Tetragonal Cd2PbZnSe4 from first principles

Cd2PbZnSe4 was built from Mg2HgZnSe4 (I-42m) by replacing Hg by Pb, then replacing Mg by Cd.

The geometry is from HSE06 (our DFT code, 420 eV cutoff) under symmetry constraints. Values from r2SCAN (our DFT code) and PBEsol+U (VASP; U = 7.5 eV on Zn d) follow a separate relaxation.

Computing times, on virtual CPUs of a shared AMD EPYC server
Method | k-points | One run
HSE06 (our DFT code) | 4×4×4 | 2.2 min on 2 CPUs
r2SCAN (our DFT code) | 6×6×6 | 98 s on 1 CPU
PBEsol+U (VASP) | 6×6×6 | not given
rSCAN (GPAW) | 6×6×6 | not given
HLE17 (VASP) | 6×6×6 | not given
B1WC (VASP) | 3×3×3 | not given
One run is the wall time to compute the 8-atom cell from scratch, at fixed geometry with those k-points, plus any analysis of its bands, orbitals and charges, which differs between methods. Semilocal runs correct the energies, forces and stresses of HSE06 (our DFT code) and B1WC (VASP) for a coarse k-mesh, and a single run's time leaves them out.

Spin-orbit coupling is left out of the properties listed below, though the crystal holds Pb.

data_Cd2PbZnSe4
_symmetry_space_group_name_H-M 'I-42m'
_symmetry_Int_Tables_number 121
_cell_length_a 6.304
_cell_length_b 6.304
_cell_length_c 11.972
_cell_angle_alpha 90
_cell_angle_beta 90
_cell_angle_gamma 90
loop_
_atom_site_label
_atom_site_fract_x
_atom_site_fract_y
_atom_site_fract_z
Cd1 0 0.5 0.25
Zn1 0 0 0.5
Se1 0.2815 0.2815 0.1283
Pb1 0 0 0

Zn has 4 Se at 2.48 Å; Cd has 4 Se at 2.68 Å; Pb has 4 Se at 2.94 Å.

Band gap (eV): HSE06 gives 1.63, r2SCAN gives 1.27, PBEsol+U gives 0.85
Formation energy (eV/atom): HSE06 gives −0.669, r2SCAN gives −0.675
Volume per atom (Å³): HSE06 gives 29.73, r2SCAN gives 29.43, PBEsol+U gives 28.53
Harmonic-mean electron mass (m_e): r2SCAN gives 0.311, PBEsol+U gives 0.285
Harmonic-mean hole mass (m_e): r2SCAN gives 0.62, PBEsol+U gives 0.55

In HSE06 the gap is indirect. The machine-learned potential PET-OMAD-S+D3(BJ) disagrees on the formation energy, giving −0.411 eV/atom. Local-orbital WC in the program SIESTA disagrees on the formation energy, giving −0.480 eV/atom.

At 0 K, HSE06 finds no imaginary vibration at the zone centre, though the machine-learned potential PET-OMAD-S+D3(BJ) finds a vibration that is very soft or unstable.